Tetragonal CaAl2PbO6 from first principles

This crystal was derived from BaAl2TiO6 (P4/mmm; itself made from LaAlO3 by substitution) by replacing Ti by Sn, then replacing Sn by Pb, then replacing Ba by Ca.

The geometry is from PBE (VASP, 520 eV cutoff) under symmetry constraints. Values from the machine-learned potential MACE-MPA-0 and r2SCAN+rVV10 (VASP) follow a separate relaxation.

Computing times, on virtual CPUs of a shared server
Method | k-points | Work | Runs | Total CPU time
PBE (VASP) | 8×8×4 | 5 cells of 10 atoms, relaxed | 25 | 48 min
r2SCAN+rVV10 (VASP) | 8×8×4 | 5 cells of 10 atoms, relaxed | 25 | 9.9 h
MACE-MPA-0 | n/a | 5 cells of 10 atoms, relaxed, some with phonons and elastic constants | 83 | 0.7 min
This crystal was computed as one of a series. A total includes any relaxation, mostly from another method's geometry, and further runs for band edges, spin states, other properties or references, whose cells and meshes can differ.

A machine-learned potential finds that this structure, once disturbed, distorts and gains at least 137 meV per atom. The density of states is a broadened average over interpolated bands, and can be 20% or more from the value at the Fermi level itself. A review of the runs doubts the density of states, as the average over energy may be far from the value at the Fermi level itself, and can even change the other way.

data_CaAl2PbO6
_symmetry_space_group_name_H-M 'P4/mmm'
_symmetry_Int_Tables_number 123
_cell_length_a 3.776
_cell_length_b 3.776
_cell_length_c 7.652
_cell_angle_alpha 90
_cell_angle_beta 90
_cell_angle_gamma 90
loop_
_atom_site_label
_atom_site_fract_x
_atom_site_fract_y
_atom_site_fract_z
O1 0 0.5 0.2555
O2 0 0 0
O3 0 0 0.5
Al1 0 0 0.2556
Pb1 0.5 0.5 0
Ca1 0.5 0.5 0.5

At 0 K, MACE-MPA-0 finds it unstable, with imaginary vibration at the zone centre (down to 72i cm⁻¹).

Property | Method and value
Formation energy (eV/atom) | PBE gives −2.199, MACE-MPA-0 gives −2.362
Volume per atom (Å³) | PBE gives 10.91, MACE-MPA-0 gives 11.04, r2SCAN+rVV10 gives 10.29
Bulk modulus (GPa) | MACE-MPA-0 gives 129
Density of states at E_F (states/eV per atom) | PBE gives 0.72, r2SCAN+rVV10 gives 0.51

It has no band gap in PBE, and the states at the Fermi level are mainly O p.